Triclinic SbAs2P9 from first principles

This crystal was derived from AsP3 (Pm) by replacing 33.3% of the As by Sb in an ordered pattern.

Method
We optimised the atoms and lattice with plane-wave rVV10 in our DFT code. We then ran mTASK (VASP) on the result. For comparison we relaxed it with r2SCAN+D3(BJ) (our DFT code).

Computing times, on virtual CPUs of a shared AMD EPYC server
Method | k-points | One run
rVV10 (our DFT code) | 6×5×5 | 97 s on 1 CPU
mTASK (VASP) | 6×5×5 | not given
r2SCAN+D3(BJ) (our DFT code) | 6×5×5 | 89 s on 1 CPU
One run is the wall time to compute the 12-atom cell from scratch, at fixed geometry with those k-points, plus any analysis of its bands, orbitals and charges, which differs between methods.

The formation energy's elemental references include orthorhombic P. mTASK is a more strongly nonlocal form of the meta-GGA TASK, made for the gaps of low-dimensional materials. The density of states is a broadened average over interpolated bands, and can be 20% or more from the value at the Fermi level itself. The geometry comes from the rVV10 functional, which tends to make lattice constants too large, by up to about 3%.

Properties
Method | Formation energy (eV/atom) | Volume per atom (Å³) | Density of states within 0.4 eV of E_F (states/eV per atom)
rVV10 | 0.085 | 21.86 | 0.21
mTASK | n/a | n/a | 0.13
r2SCAN+D3(BJ) | 0.103 | 19.99 | 0.19

It has no band gap in rVV10.

Stability
At 0 K, rVV10 finds no imaginary vibration at the zone centre, though r2SCAN+D3(BJ) finds almost no stiffness against one strain. In rVV10 it is unstable against its elements.

Structure
The crystal is triclinic (P1). Its primitive cell in POSCAR format:
SbAs2P9
1.0
2.0083 -3.5655 -4.0232
-4.1491 3.5373 -3.9291
6.1726 3.5642 -0.0531
P Sb As
9 1 2
Direct
0.7136 0.5678 0.14
0.039 0.2464 0.7997
0.3838 0.9136 0.4729
0.3402 0.6647 0.1684
0.6592 0.3314 0.8298
0.9983 0.0001 0.5011
0.3892 0.893 0.9819
0.7065 0.5603 0.6423
0.0352 0.2331 0.3216
0.9488 0.9577 0.9882
0.3131 0.6486 0.6616
0.6323 0.3057 0.3294